Relaxed structures: Li5AgCl6

Biaxial strain was applied to Li5AgCl6 in the (010) plane. Positive strain is tensile. Indices refer to the conventional cell of the ordered crystal (C2/m). On the cubic axes of the simpler crystal in which Li and Ag aren't told apart, (010) is of the type {110}. The atoms and the rest of the lattice relaxed, so that the only stress is the imposed one.

Li5AgCl6 (C2/m), -2% biaxial strain in the (010) plane, relaxed in LDA (VASP):
{"group": "C2/m", "cell": {"a": 18.26, "b": 3.626, "c": 6.081, "beta": 109.35}, "sites": [["Ag", "2b", 0, 0.5, 0], ["Cl", "4i", 0.0867, 0.5, 0.7387], ["Cl", "4i", 0.0917, 0, 0.2708], ["Cl", "4i", 0.2484, 0.5, 0.2439], ["Li", "2c", 0, 0, 0.5], ["Li", "4i", 0.1667, 0, 0.9976], ["Li", "4i", 0.1721, 0.5, 0.5062]]}

Li5AgCl6 (C2/m), -1% biaxial strain in the (010) plane, relaxed in LDA (VASP):
{"group": "C2/m", "cell": {"a": 18.446, "b": 3.593, "c": 6.143, "beta": 109.35}, "sites": [["Ag", "2b", 0, 0.5, 0], ["Cl", "4i", 0.0865, 0.5, 0.74], ["Cl", "4i", 0.0918, 0, 0.2714], ["Cl", "4i", 0.2485, 0.5, 0.2441], ["Li", "2c", 0, 0, 0.5], ["Li", "4i", 0.1669, 0, 0.9983], ["Li", "4i", 0.1719, 0.5, 0.5068]]}

Li5AgCl6 (C2/m), +1% biaxial strain in the (010) plane, relaxed in LDA (VASP):
{"group": "C2/m", "cell": {"a": 18.819, "b": 3.534, "c": 6.267, "beta": 109.35}, "sites": [["Ag", "2b", 0, 0.5, 0], ["Cl", "4i", 0.0859, 0.5, 0.7428], ["Cl", "4i", 0.0918, 0, 0.2727], ["Cl", "4i", 0.2487, 0.5, 0.2444], ["Li", "2c", 0, 0, 0.5], ["Li", "4i", 0.167, 0, 0.9997], ["Li", "4i", 0.1716, 0.5, 0.5084]]}

Li5AgCl6 (C2/m), +2% biaxial strain in the (010) plane, relaxed in LDA (VASP):
{"group": "C2/m", "cell": {"a": 19.005, "b": 3.508, "c": 6.329, "beta": 109.35}, "sites": [["Ag", "2b", 0, 0.5, 0], ["Cl", "4i", 0.0856, 0.5, 0.7444], ["Cl", "4i", 0.0917, 0, 0.2734], ["Cl", "4i", 0.2488, 0.5, 0.2446], ["Li", "2c", 0, 0, 0.5], ["Li", "4i", 0.1671, 0, 0.0006], ["Li", "4i", 0.1714, 0.5, 0.5092]]}

Li5AgCl6 (C2/m), +2% biaxial strain in the (010) plane, other dimensions held, relaxed in LDA (VASP):
{"group": "C2/m", "cell": {"a": 19.005, "b": 3.562, "c": 6.329, "beta": 109.35}, "sites": [["Ag", "2b", 0, 0.5, 0], ["Cl", "4i", 0.0857, 0.5, 0.7438], ["Cl", "4i", 0.0912, 0, 0.2713], ["Cl", "4i", 0.2488, 0.5, 0.2451], ["Li", "2c", 0, 0, 0.5], ["Li", "4i", 0.1672, 0, 0.0003], ["Li", "4i", 0.171, 0.5, 0.5078]]}
